Relaxed structures: Ti4Sn2CN

In Ti4Sn2CN, every Ti atom was replaced by Cr, Mn, Zr or Hf. Each began in the structure of Ti4Sn2CN, and the atoms and the lattice relaxed within its symmetry.

Hf4Sn2CN (P-3m1), held on the lattice of Ti4Sn2CN, relaxed in PBEsol (Quantum ESPRESSO):
{"group": "P-3m1", "cell": {"a": 3.132, "c": 13.485}, "sites": [["C", "1a", 0, 0, 0], ["Hf", "2d", "1/3", "2/3", 0.0895], ["Hf", "2d", "1/3", "2/3", 0.4123], ["N", "1b", 0, 0, 0.5], ["Sn", "2d", "1/3", "2/3", 0.7489]]}
